Crystal record: Sr3Ca3SnSi2 (P-62c)

Sr3Ca3SnSi2 was derived from SrCaSn (P-62m) by replacing 66.7% of the Sn by Si in an ordered pattern.

Method
Structure relaxed by r2SCAN in the program VASP. Also run on that structure: the hybrid HSE06 (VASP). Relaxed separately: PBEsol (VASP) and the machine-learned potential PET-MAD-S 1.6.

Computing times, on virtual CPUs of a shared AMD EPYC server
Method | k-points | One run
r2SCAN (VASP) | 3×3×2 | not given
r2SCAN (GPAW) | 3×3×2 | 19 min on 8 CPUs
PBEsol (VASP) | 3×3×2 | not given
rSCAN (VASP) | 3×3×2 | not given
HSE06 (VASP) | 2×2×1 | not given
CAM-B3LYP (VASP) | 2×2×1 | not given
PET-MAD-S 1.6 | n/a | under 1 s on 1 CPU
One run is the wall time to compute the 18-atom cell from scratch, at fixed geometry with those k-points, plus any analysis of its bands, orbitals and charges, which differs between methods.

Structure
Hexagonal, P-62c (No. 190), with a = 8.230 Å, c = 9.824 Å
Ca 6h (0.2432, 0.2601, 1/4)
Sr 6g (0, 0.4170, 0)
Si 2a (0, 0, 0), 2c (1/3, 2/3, 1/4)
Sn 2d (2/3, 1/3, 1/4)

Properties
Property | Method and value
Band gap (eV) | r2SCAN gives 0.07, HSE06 gives 0.38, PBEsol gives 0.00
Formation energy (eV/atom) | r2SCAN gives −0.581, PBEsol gives −0.511, PET-MAD-S 1.6 gives −0.598
Volume per atom (Å³) | r2SCAN gives 32.01, PBEsol gives 30.88, PET-MAD-S 1.6 gives 31.80
Bulk modulus (GPa) | PET-MAD-S 1.6 gives 36

The r2SCAN gap is so narrow that the bands may be crossed or inverted. CAM-B3LYP typically makes a semiconductor's gap 2.5 eV too wide. The hybrid CAM-B3LYP in the program VASP disagrees on the band gap, giving 3.30 eV. GAM in the program VASP disagrees on the formation energy, giving −0.016 eV/atom.

Stability
At 0 K, PET-MAD-S 1.6 finds no imaginary vibration in a supercell of 72 atoms. Its r2SCAN energy of mixing from SrCaSn and SrCaSi in the P-62m structure is +10 meV/atom.